Relaxed structures: CrPSe4

One point defect at a time was put into CrPSe4: Se vacancy (site 2 of 4); Li interstitial. The perfect cell has 36 atoms. Its lattice was held, and the atoms relaxed.

CrPSe4 (P-1), spin-polarized, relaxed in r2SCAN+rVV10:
{"group": "P-1", "cell": {"a": 6.192, "b": 6.892, "c": 7.181, "alpha": 94.08, "beta": 99.71, "gamma": 90.37}, "sites": [["Cr", "2i", 0.2252, 0.3817, 0.8792], ["P", "2i", 0.2955, 0.7203, 0.2205], ["Se", "2i", 0.0574, 0.7393, 0.4096], ["Se", "2i", 0.0705, 0.7279, 0.939], ["Se", "2i", 0.4214, 0.0869, 0.7494], ["Se", "2i", 0.4576, 0.4287, 0.2184]]}

CrPSe4 (P-1), spin-polarized, relaxed in rVV10:
{"group": "P-1", "cell": {"a": 6.293, "b": 6.814, "c": 7.173, "alpha": 92.81, "beta": 99.78, "gamma": 90.77}, "sites": [["Cr", "2i", 0.2242, 0.3808, 0.8781], ["P", "2i", 0.2973, 0.7251, 0.2231], ["Se", "2i", 0.0535, 0.7442, 0.4112], ["Se", "2i", 0.0695, 0.7323, 0.9356], ["Se", "2i", 0.4118, 0.0817, 0.7455], ["Se", "2i", 0.4568, 0.4235, 0.2208]]}

A neutral Se vacancy (site 2 of 4) in CrPSe4 (P-1), 36-atom cell, spin-polarized, relaxed in r2SCAN+rVV10:
35
Lattice="6.123 -6.993 0.0734 1.4644 7.6167 6.7786 -4.8581 -6.0547 7.3864" pbc="T T T"
P 4.728 -4.883 1.284
Se 2.961 -6.019 1.845
Se 0.274 2.155 2.555
Se 0.322 -4.621 3.047
Se 1.081 -1.207 4.34
Se 1.331 -8.129 4.874
Se 4.591 -0.03 5.232
Se -1.961 -3.478 5.554
P 2.811 -1.22 5.621
Se 3.795 -3.255 5.762
Se -1.736 -0.078 6.079
Cr 5.953 -1.982 6.167
P 2.89 -8.691 6.287
Cr -0.137 -1.954 6.47
Se 0.728 2.63 6.662
Se 2.107 5.783 6.973
Se 1.038 -4.259 7.108
Se 1.88 -0.874 7.649
Cr 2.994 3.432 7.577
Cr -3.141 -3.554 7.833
Se -1 -8.943 8.147
Cr 2.98 -3.111 8.238
Se 5.184 -1.817 8.647
Se -1.314 -2.045 8.739
P -0.084 3.092 8.713
P -0.205 -3.958 8.952
Se -1.743 -5.452 9.087
Se 4.268 -5.046 9.273
Se 1.499 -3.53 10.357
Se 2.196 -7.63 11.271
Se -0.235 0.14 11.689
P -2.071 -0.85 12.282
Cr 0.94 -1.964 12.429
Se -1.367 -3.017 12.472
Se 2.344 -3.867 13.507

A neutral Se vacancy (site 2 of 4) in CrPSe4 (P-1), 36-atom cell, spin-polarized, relaxed in rVV10:
35
Lattice="6.25 -6.9352 0.1346 1.449 7.4537 6.7092 -4.919 -6.0336 7.4569" pbc="T T T"
P 4.817 -4.862 1.389
Se 2.992 -6 1.956
Se 0.309 2.075 2.576
Se 0.35 -4.663 3.11
Se 1.062 -1.23 4.31
Se 1.379 -8.016 4.964
Se 4.7 -0.103 5.151
Se -2.01 -3.513 5.577
P 2.854 -1.277 5.575
Se 3.866 -3.352 5.754
Se -1.701 -0.081 6.04
Cr 6.049 -2.051 6.17
P 2.968 -8.615 6.401
Cr -0.131 -1.992 6.463
Se 0.731 2.488 6.604
Se 0.927 -11.405 6.848
Se 2.085 5.665 6.976
Se 1.058 -4.34 7.106
Cr 3.012 3.298 7.571
Se 1.924 -0.935 7.655
Cr -3.19 -3.56 7.89
Se -1.002 -8.865 8.31
Cr 3.023 -3.194 8.26
Se 5.257 -1.888 8.673
P -0.125 2.915 8.701
Se -1.306 -2.062 8.775
P -0.206 -4.03 8.987
Se -1.843 -5.501 9.102
Se 4.29 -5.144 9.347
Se 1.557 -3.605 10.41
Se 2.25 -7.604 11.344
Se -0.207 0.114 11.751
P -2.099 -0.896 12.31
Se -1.364 -3.11 12.515
Cr 0.963 -2.021 12.483

A neutral Li interstitial in CrPSe4 (P-1), 36-atom cell, spin-polarized, relaxed in r2SCAN+rVV10:
37
Lattice="6.123 -6.993 0.0734 1.4644 7.6167 6.7786 -4.8581 -6.0547 7.3864" pbc="T T T"
Se 3.632 -2.851 1.512
P 4.641 -4.849 1.618
Se 2.979 -6.183 1.976
Se 6.356 -4.5 2.954
Se 0.171 -4.848 3.062
Li 2.202 1.04 3.966
Se 1.173 -1.393 4.203
Se 4.525 -0.09 5.155
Se 4.548 -6.96 5.414
P 2.904 -1.472 5.542
Se 3.86 -3.486 5.582
P 2.834 -8.262 5.677
Se -2.296 -3.29 5.695
Cr 6.006 -2.027 6.133
Cr -0.207 -1.923 6.306
Cr -0.24 -8.879 6.473
Se 0.898 2.58 6.524
Se 0.809 -4.304 6.754
Se 0.8 -11.242 7.023
Se 2.017 5.745 7.331
Se 1.918 -1.115 7.531
Se 1.843 -7.968 7.679
Cr 3.008 3.356 7.773
Cr 2.918 -3.504 8.015
Cr -3.26 -3.29 8.103
P -0.102 2.839 8.546
Se 5.045 -2.125 8.568
Se -1.151 -1.981 8.736
P -0.164 -4.014 8.752
Se -1.901 -5.346 8.916
Se -1.812 1.548 8.867
Se 1.525 -4.112 10.093
Se 2.574 -0.665 11.149
Se 2.523 -7.446 11.454
Se -0.151 0.684 12.336
Se -0.94 -2.627 12.702
P -1.886 -0.562 12.69

A neutral Li interstitial in CrPSe4 (P-1), 36-atom cell, spin-polarized, relaxed in rVV10:
37
Lattice="6.25 -6.9352 0.1346 1.449 7.4537 6.7092 -4.919 -6.0336 7.4569" pbc="T T T"
Se 3.694 -2.851 1.539
P 4.729 -4.889 1.69
Se 2.944 -6.173 2.062
Se 6.51 -4.382 3.011
Se 0.241 -4.873 3.132
Li 2.164 1.075 3.917
Se 1.181 -1.372 4.208
Se 4.709 -0.135 5.182
Se 4.707 -6.916 5.436
P 2.976 -1.47 5.547
Se 3.967 -3.533 5.616
P 2.919 -8.208 5.714
Se -2.303 -3.33 5.71
Cr 6.114 -2.111 6.181
Cr -0.195 -1.946 6.32
Se 0.888 2.454 6.51
Cr -0.202 -8.871 6.553
Se 0.849 -4.343 6.772
Se 0.875 -11.225 7.108
Se 1.993 5.622 7.301
Se 1.931 -1.146 7.574
Se 1.877 -7.927 7.749
Cr 3.017 3.223 7.752
Cr 2.965 -3.544 8.06
Cr -3.312 -3.311 8.14
Se 5.116 -2.166 8.621
P -0.146 2.681 8.591
P -0.179 -4.082 8.804
Se -1.173 -1.99 8.764
Se 4.304 -5.51 9.048
Se -1.98 -5.412 8.957
Se 1.582 -4.216 10.134
Se 2.567 -0.793 11.137
Se 2.546 -7.447 11.549
Se -0.089 0.558 12.305
Se -0.964 -2.774 12.732
P -1.906 -0.646 12.688
